Tetragonal Pb3SSeTe from first principles

This crystal was derived from Ge3SSeTe (I4mm; itself made from GeSe by substitution) by replacing Ge by Pb.

Quantum ESPRESSO relaxed the cell in PBEsol, with GBRV 1.5 ultrasoft PBEsol pseudopotentials, cutoffs of 60 Ry for the orbitals and 480 Ry for the density, and Gaussian smearing of 0.02 eV. That geometry also served for the hybrid HSE06@PBE (GPAW) and SCAN (GPAW). A copy was also relaxed with the machine-learned potential PET-OMat-S.

Computing times, on virtual CPUs of a shared server
Method | k-points | One run
PBEsol (Quantum ESPRESSO) | 6×6×6 | not given
SCAN (GPAW) | 6×6×6 | 9.7 min on 6 CPUs
HSE06@PBE (GPAW) | 3×3×3 | 4 min on 2 CPUs
PET-OMat-S | n/a | under 1 s on 1 CPU
One run is the wall time to compute the 6-atom cell from scratch, at fixed geometry with those k-points, plus any analysis of its bands, orbitals and charges, which differs between methods.

A machine-learned potential finds that this structure, once disturbed, distorts and gains at least 5 meV per atom. Spin-orbit coupling is left out of the properties listed below, though the crystal holds Pb and Te. The formation energy's elemental references include the S8 molecule.

The crystal is tetragonal (I4mm). Its primitive cell in fractional coordinates:
a, b, c = 4.358, 4.358, 9.765 Å; α, β, γ = 102.89°, 77.11°, 90°
S 0.1651 0.8349 0.6697
Pb 0.0113 0.9887 0.9774
Pb 0.3258 0.6742 0.3484
Pb 0.6728 0.3272 0.6544
Se 0.8305 0.1695 0.339
Te 0.4945 0.5055 0.011

Property | Method and value
Band gap (eV) | PBEsol gives 0.29, HSE06@PBE gives 0.47, SCAN gives 0.41
Formation energy (eV/atom) | PBEsol gives −0.450, PET-OMat-S gives −0.477
Volume per atom (Å³) | PBEsol gives 29.33, PET-OMat-S gives 31.36

At 0 K, PET-OMat-S finds it unstable, with imaginary vibration at the zone centre (down to 51i cm⁻¹).